Relaxed structures: Sc5Ga3N8

In Sc5Ga3N8, every Sc atom was replaced by Al, Y or In. Each began in the structure of Sc5Ga3N8, and the atoms and the lattice relaxed within its symmetry.

Sc5Ga3N8 (C222), relaxed in r2SCAN (VASP):
{"group": "C222", "cell": {"a": 6.304, "b": 8.687, "c": 6.305}, "sites": [["Ga", "2d", 0, 0, 0.5], ["Ga", "4k", 0.25, 0.25, 0.7518], ["N", "4g", 0, 0.2499, 0], ["N", "4h", 0, 0.2426, 0.5], ["N", "8l", 0.2492, 0.0063, 0.7474], ["Sc", "2a", 0, 0, 0], ["Sc", "2b", 0, 0.5, 0], ["Sc", "2c", 0, 0.5, 0.5], ["Sc", "4k", 0.25, 0.25, 0.2537]]}

Al5Ga3N8 (C222), relaxed in r2SCAN (VASP):
{"group": "C222", "cell": {"a": 5.81, "b": 8.229, "c": 5.811}, "sites": [["Al", "2a", 0, 0, 0], ["Al", "2c", 0, 0.5, 0.5], ["Al", "2d", 0, 0, 0.5], ["Al", "4k", 0.25, 0.25, 0.2516], ["Ga", "2b", 0, 0.5, 0], ["Ga", "4k", 0.25, 0.25, 0.749], ["N", "4g", 0, 0.245, 0], ["N", "4h", 0, 0.2513, 0.5], ["N", "8l", 0.2465, 0.0062, 0.2544]]}

Al5Ga3N8 (C222), relaxed in PBEsol (VASP):
{"group": "C222", "cell": {"a": 5.817, "b": 8.242, "c": 5.819}, "sites": [["Al", "2a", 0, 0, 0], ["Al", "2b", 0, 0.5, 0], ["Al", "2c", 0, 0.5, 0.5], ["Al", "4k", 0.25, 0.25, 0.2486], ["Ga", "2d", 0, 0, 0.5], ["Ga", "4k", 0.25, 0.25, 0.7511], ["N", "4g", 0, 0.2488, 0], ["N", "4h", 0, 0.2547, 0.5], ["N", "8l", 0.2466, 0.4942, 0.2458]]}

Y5Ga3N8 (C222), unstable to distortion according to a learned potential, relaxed in PBEsol (VASP):
{"group": "C222", "cell": {"a": 6.739, "b": 8.967, "c": 6.75}, "sites": [["Ga", "2d", 0, 0, 0.5], ["Ga", "4k", 0.25, 0.25, 0.7531], ["N", "4g", 0, 0.2501, 0], ["N", "4h", 0, 0.2327, 0.5], ["N", "8l", 0.2499, 0.0155, 0.7459], ["Y", "2a", 0, 0, 0], ["Y", "2b", 0, 0.5, 0], ["Y", "2c", 0, 0.5, 0.5], ["Y", "4k", 0.25, 0.25, 0.257]]}

In5Ga3N8 (C222), unstable to distortion according to a learned potential, relaxed in r2SCAN (VASP):
{"group": "C222", "cell": {"a": 6.415, "b": 8.941, "c": 6.424}, "sites": [["Ga", "2d", 0, 0, 0.5], ["Ga", "4k", 0.25, 0.25, 0.7424], ["In", "2a", 0, 0, 0], ["In", "2b", 0, 0.5, 0], ["In", "2c", 0, 0.5, 0.5], ["In", "4k", 0.25, 0.25, 0.2522], ["N", "4g", 0, 0.2524, 0], ["N", "4h", 0, 0.2374, 0.5], ["N", "8l", 0.2429, 0.0165, 0.7401]]}

In5Ga3N8 (C222), unstable to distortion according to a learned potential, relaxed in PBEsol (VASP):
{"group": "C222", "cell": {"a": 6.4, "b": 8.931, "c": 6.409}, "sites": [["Ga", "2b", 0, 0.5, 0], ["Ga", "4k", 0.25, 0.25, 0.7572], ["In", "2a", 0, 0, 0], ["In", "2c", 0, 0.5, 0.5], ["In", "2d", 0, 0, 0.5], ["In", "4k", 0.25, 0.25, 0.2477], ["N", "4g", 0, 0.2631, 0], ["N", "4h", 0, 0.2478, 0.5], ["N", "8l", 0.2429, 0.4833, 0.76]]}

Y5Ga3N8 (C222), held on the lattice of Sc5Ga3N8, relaxed in r2SCAN (VASP):
{"group": "C222", "cell": {"a": 6.304, "b": 8.687, "c": 6.305}, "sites": [["Ga", "2b", 0, 0.5, 0], ["Ga", "4k", 0.25, 0.25, 0.751], ["N", "4g", 0, 0.2655, 0], ["N", "4h", 0, 0.2488, 0.5], ["N", "8l", 0.2436, 0.4828, 0.7587], ["Y", "2a", 0, 0, 0], ["Y", "2c", 0, 0.5, 0.5], ["Y", "2d", 0, 0, 0.5], ["Y", "4k", 0.25, 0.25, 0.2437]]}

Y5Ga3N8 (C222), held on the lattice of Sc5Ga3N8, relaxed in PBEsol (VASP):
{"group": "C222", "cell": {"a": 6.271, "b": 8.642, "c": 6.273}, "sites": [["Ga", "2b", 0, 0.5, 0], ["Ga", "4k", 0.25, 0.25, 0.7499], ["N", "4g", 0, 0.2648, 0], ["N", "4h", 0, 0.2492, 0.5], ["N", "8l", 0.2441, 0.484, 0.7579], ["Y", "2a", 0, 0, 0], ["Y", "2c", 0, 0.5, 0.5], ["Y", "2d", 0, 0, 0.5], ["Y", "4k", 0.25, 0.25, 0.2436]]}
